Relaxed structures: Ti2Mo2CN

In Ti2Mo2CN, every Ti atom was replaced by Si or Hf. Each began in the structure of Ti2Mo2CN, and the atoms and the lattice relaxed within its symmetry.

Hf2Mo2CN (Cmmm), held on the lattice of Ti2Mo2CN, relaxed in PBEsol (Quantum ESPRESSO):
{"group": "Cmmm", "cell": {"a": 6.959, "b": 6.987, "c": 3.019}, "sites": [["C", "2a", 0, 0, 0], ["Hf", "4g", 0.2047, 0.5, 0], ["Mo", "4j", 0, 0.2051, 0.5], ["N", "2c", 0, 0.5, 0.5]]}
